Trigonal AgNSe3 from first principles

This crystal was modelled from AgNO3 (R3c) by replacing O by Se.

We optimised the atoms and lattice with plane-wave PBE in VASP, keeping the symmetry.

Computing times, on virtual CPUs of a shared server
Method | k-points | One run
PBE (VASP) | 6×6×6 | 5.3 min on 1 CPU
SCAN (VASP) | 6×6×6 | 3.2 min on 6 CPUs
One run is the wall time to compute the 10-atom cell from scratch, at fixed geometry with those k-points, plus any analysis of its bands, orbitals and charges, which differs between methods.

A machine-learned potential finds that this structure, once disturbed, distorts and gains at least 6 meV per atom. The density of states is a broadened average over interpolated bands, and can be 20% or more from the value at the Fermi level itself. The orbitals' densities at the program's own Fermi level add up to more than the PBE density of states. Two such values in three are over 10% too low, and some by half.

The crystal is trigonal (R3c). Its primitive cell in fractional coordinates:
a, b, c = 6.002, 6.002, 7.816 Å; α, β, γ = 90°, 112.58°, 120°
N 0.5355 0.7677 0.3032
N 0.5355 0.2677 0.8032
Se 0.19 0.1907 0.8026
Se 0.19 0.4993 0.3026
Se 0.8032 0.6125 0.8026
Se 0.6119 0.9993 0.8026
Se 0.8032 0.6907 0.3026
Se 0.6119 0.1125 0.3026
Ag 0.0857 0.0428 0.1285
Ag 0.0857 0.5428 0.6285

Property | PBE
Formation energy (eV/atom) | 0.430
Volume per atom (Å³) | 21.86
Density of states at E_F (states/eV per atom) | 0.41

It has no band gap in PBE, and the states at the Fermi level are mainly Se p. The machine-learned potential SevenNet-l3i5 has no result, as it relaxes the crystal to another structure.

At 0 K, local-orbital PBE in the program SIESTA finds no imaginary vibration at the zone centre. In PBE it is unstable against its elements.